Relaxed structures: Te

A uniaxial stress strained pure Te along [11-20]. Positive strain is tensile. The atoms and the rest of the lattice relaxed, so that the only stress is the imposed one.

Te (P3121), -0.75% uniaxial strain along [11-20], relaxed in PBEsol (VASP):
{"group": "C2", "cell": {"a": 7.486, "b": 4.281, "c": 5.974, "beta": 90.24}, "sites": [["Te", "2a", 0, 0.2859, 0], ["Te", "4c", 0.1423, 0.857, 0.6667]]}

Te (P3121), -1.5% uniaxial strain along [11-20], relaxed in PBEsol (VASP):
{"group": "C2", "cell": {"a": 7.499, "b": 4.249, "c": 5.987, "beta": 90.47}, "sites": [["Te", "2a", 0, 0.287, 0], ["Te", "4c", 0.1423, 0.8565, 0.6668]]}

Te (P3121), -2.25% uniaxial strain along [11-20], relaxed in PBEsol (VASP):
{"group": "C2", "cell": {"a": 7.512, "b": 4.216, "c": 6.002, "beta": 90.65}, "sites": [["Te", "2a", 0, 0.2884, 0], ["Te", "4c", 0.1421, 0.8558, 0.6669]]}

Te (P3121), -2.25% uniaxial strain along [11-20], other dimensions held, relaxed in PBEsol (VASP):
{"group": "C2", "cell": {"a": 7.471, "b": 4.216, "c": 5.965, "beta": 90.0}, "sites": [["Te", "2a", 0, 0.7083, 0], ["Te", "4c", 0.1427, 0.1458, 0.334]]}
